Relaxed structures: BeCd5Te6

Biaxial strain was applied to BeCd5Te6 in the (11-20) plane. Positive strain is tensile. The atoms and the rest of the lattice relaxed, so that the only stress is the imposed one.

BeCd5Te6 (P3m1), -2.4% biaxial strain in the (11-20) plane, relaxed in r2SCAN (VASP):
{"group": "Cm", "cell": {"a": 7.64, "b": 4.647, "c": 21.979, "beta": 90.0}, "sites": [["Be", "2a", 0.3412, 0, 0.0012], ["Cd", "2a", 0.1585, 0.5, 0.8442], ["Cd", "2a", 0.1618, 0.5, 0.5002], ["Cd", "2a", 0.1663, 0.5, 0.1566], ["Cd", "2a", 0.3374, 0, 0.672], ["Cd", "2a", 0.3405, 0, 0.3284], ["Te", "2a", 0.1709, 0.5, 0.9717], ["Te", "2a", 0.1786, 0.5, 0.6271], ["Te", "2a", 0.1817, 0.5, 0.2834], ["Te", "2a", 0.3173, 0, 0.7988], ["Te", "2a", 0.3206, 0, 0.4552], ["Te", "2a", 0.3251, 0, 0.1112]]}

BeCd5Te6 (P3m1), -2.4% biaxial strain in the (11-20) plane, relaxed in PBEsol (GPAW):
{"group": "Cm", "cell": {"a": 7.541, "b": 4.584, "c": 21.68, "beta": 90.0}, "sites": [["Be", "2a", 0.3395, 0, 0.0001], ["Cd", "2a", 0.1585, 0.5, 0.8443], ["Cd", "2a", 0.1616, 0.5, 0.5002], ["Cd", "2a", 0.1658, 0.5, 0.1567], ["Cd", "2a", 0.3377, 0, 0.6721], ["Cd", "2a", 0.3411, 0, 0.3284], ["Te", "2a", 0.1723, 0.5, 0.9719], ["Te", "2a", 0.1789, 0.5, 0.6272], ["Te", "2a", 0.1823, 0.5, 0.2836], ["Te", "2a", 0.3173, 0, 0.799], ["Te", "2a", 0.3204, 0, 0.4553], ["Te", "2a", 0.3245, 0, 0.1113]]}

BeCd5Te6 (P3m1), -1.2% biaxial strain in the (11-20) plane, relaxed in r2SCAN (VASP):
{"group": "Cm", "cell": {"a": 7.734, "b": 4.58, "c": 22.25, "beta": 90.0}, "sites": [["Be", "2a", 0.3375, 0, 0.0014], ["Cd", "2a", 0.1633, 0.5, 0.8448], ["Cd", "2a", 0.1649, 0.5, 0.5006], ["Cd", "2a", 0.167, 0.5, 0.1569], ["Cd", "2a", 0.3345, 0, 0.6725], ["Cd", "2a", 0.3358, 0, 0.3287], ["Te", "2a", 0.1685, 0.5, 0.9714], ["Te", "2a", 0.1716, 0.5, 0.6267], ["Te", "2a", 0.1729, 0.5, 0.2829], ["Te", "2a", 0.3263, 0, 0.7986], ["Te", "2a", 0.3278, 0, 0.4548], ["Te", "2a", 0.3299, 0, 0.1107]]}

BeCd5Te6 (P3m1), -1.2% biaxial strain in the (11-20) plane, relaxed in PBEsol (GPAW):
{"group": "Cm", "cell": {"a": 7.633, "b": 4.519, "c": 21.947, "beta": 90.0}, "sites": [["Be", "2a", 0.3364, 0, 0.0004], ["Cd", "2a", 0.1641, 0.5, 0.8448], ["Cd", "2a", 0.165, 0.5, 0.5007], ["Cd", "2a", 0.1668, 0.5, 0.157], ["Cd", "2a", 0.3346, 0, 0.6726], ["Cd", "2a", 0.3352, 0, 0.3288], ["Te", "2a", 0.1691, 0.5, 0.9716], ["Te", "2a", 0.1718, 0.5, 0.6268], ["Te", "2a", 0.1724, 0.5, 0.283], ["Te", "2a", 0.327, 0, 0.7987], ["Te", "2a", 0.3278, 0, 0.4549], ["Te", "2a", 0.3297, 0, 0.1108]]}

BeCd5Te6 (P3m1), +1.2% biaxial strain in the (11-20) plane, relaxed in r2SCAN (VASP):
{"group": "Cm", "cell": {"a": 7.922, "b": 4.465, "c": 22.79, "beta": 90.0}, "sites": [["Be", "2a", 0.1715, 0.5, 0.9979], ["Cd", "2a", 0.1665, 0.5, 0.3266], ["Cd", "2a", 0.1678, 0.5, 0.6707], ["Cd", "2a", 0.3308, 0, 0.1543], ["Cd", "2a", 0.3327, 0, 0.4986], ["Cd", "2a", 0.3344, 0, 0.8426], ["Te", "2a", 0.1608, 0.5, 0.202], ["Te", "2a", 0.1626, 0.5, 0.546], ["Te", "2a", 0.1644, 0.5, 0.8901], ["Te", "2a", 0.3342, 0, 0.0291], ["Te", "2a", 0.3366, 0, 0.374], ["Te", "2a", 0.3379, 0, 0.7181]]}

BeCd5Te6 (P3m1), +1.2% biaxial strain in the (11-20) plane, relaxed in PBEsol (GPAW):
{"group": "Cm", "cell": {"a": 7.819, "b": 4.408, "c": 22.48, "beta": 90.0}, "sites": [["Be", "2a", 0.1696, 0.5, 0.9988], ["Cd", "2a", 0.1667, 0.5, 0.3266], ["Cd", "2a", 0.1671, 0.5, 0.6706], ["Cd", "2a", 0.3319, 0, 0.1544], ["Cd", "2a", 0.333, 0, 0.4986], ["Cd", "2a", 0.334, 0, 0.8424], ["Te", "2a", 0.1619, 0.5, 0.202], ["Te", "2a", 0.1628, 0.5, 0.5459], ["Te", "2a", 0.164, 0.5, 0.8899], ["Te", "2a", 0.3349, 0, 0.0291], ["Te", "2a", 0.3368, 0, 0.3739], ["Te", "2a", 0.3373, 0, 0.7178]]}

BeCd5Te6 (P3m1), +2.4% biaxial strain in the (11-20) plane, relaxed in r2SCAN (VASP):
{"group": "Cm", "cell": {"a": 8.016, "b": 4.416, "c": 23.06, "beta": 90.0}, "sites": [["Be", "2a", 0.1785, 0.5, 0.9974], ["Cd", "2a", 0.1646, 0.5, 0.3263], ["Cd", "2a", 0.1687, 0.5, 0.6704], ["Cd", "2a", 0.3272, 0, 0.154], ["Cd", "2a", 0.3328, 0, 0.4984], ["Cd", "2a", 0.3366, 0, 0.8424], ["Te", "2a", 0.1545, 0.5, 0.2023], ["Te", "2a", 0.1597, 0.5, 0.5464], ["Te", "2a", 0.1638, 0.5, 0.8903], ["Te", "2a", 0.3337, 0, 0.0294], ["Te", "2a", 0.3378, 0, 0.3743], ["Te", "2a", 0.342, 0, 0.7184]]}

BeCd5Te6 (P3m1), +2.4% biaxial strain in the (11-20) plane, relaxed in PBEsol (GPAW):
{"group": "Cm", "cell": {"a": 7.911, "b": 4.361, "c": 22.747, "beta": 90.0}, "sites": [["Be", "2a", 0.1731, 0.5, 0.9983], ["Cd", "2a", 0.1655, 0.5, 0.3263], ["Cd", "2a", 0.1675, 0.5, 0.6703], ["Cd", "2a", 0.3302, 0, 0.1541], ["Cd", "2a", 0.3332, 0, 0.4984], ["Cd", "2a", 0.3356, 0, 0.8422], ["Te", "2a", 0.1572, 0.5, 0.2022], ["Te", "2a", 0.16, 0.5, 0.5462], ["Te", "2a", 0.1625, 0.5, 0.8901], ["Te", "2a", 0.3356, 0, 0.0294], ["Te", "2a", 0.3388, 0, 0.3742], ["Te", "2a", 0.3408, 0, 0.7182]]}

BeCd5Te6 (P3m1), +2.4% biaxial strain in the (11-20) plane, other dimensions held, relaxed in r2SCAN (VASP):
{"group": "Cm", "cell": {"a": 8.016, "b": 4.519, "c": 23.06, "beta": 90.0}, "sites": [["Be", "2a", 0.1738, 0.5, 0.9972], ["Cd", "2a", 0.1656, 0.5, 0.3269], ["Cd", "2a", 0.168, 0.5, 0.6708], ["Cd", "2a", 0.3296, 0, 0.1547], ["Cd", "2a", 0.333, 0, 0.4989], ["Cd", "2a", 0.3351, 0, 0.8428], ["Te", "2a", 0.16, 0.5, 0.202], ["Te", "2a", 0.1632, 0.5, 0.5459], ["Te", "2a", 0.1656, 0.5, 0.8897], ["Te", "2a", 0.3329, 0, 0.0293], ["Te", "2a", 0.3355, 0, 0.3739], ["Te", "2a", 0.3379, 0, 0.7179]]}

BeCd5Te6 (P3m1), +2.4% biaxial strain in the (11-20) plane, other dimensions held, relaxed in PBEsol (GPAW):
{"group": "Cm", "cell": {"a": 7.911, "b": 4.461, "c": 22.747, "beta": 90.0}, "sites": [["Be", "2a", 0.1706, 0.5, 0.9981], ["Cd", "2a", 0.1658, 0.5, 0.3269], ["Cd", "2a", 0.1675, 0.5, 0.6707], ["Cd", "2a", 0.3312, 0, 0.1548], ["Cd", "2a", 0.3331, 0, 0.4988], ["Cd", "2a", 0.3347, 0, 0.8425], ["Te", "2a", 0.1614, 0.5, 0.202], ["Te", "2a", 0.1633, 0.5, 0.5458], ["Te", "2a", 0.1649, 0.5, 0.8895], ["Te", "2a", 0.3343, 0, 0.0294], ["Te", "2a", 0.3358, 0, 0.3739], ["Te", "2a", 0.3374, 0, 0.7176]]}
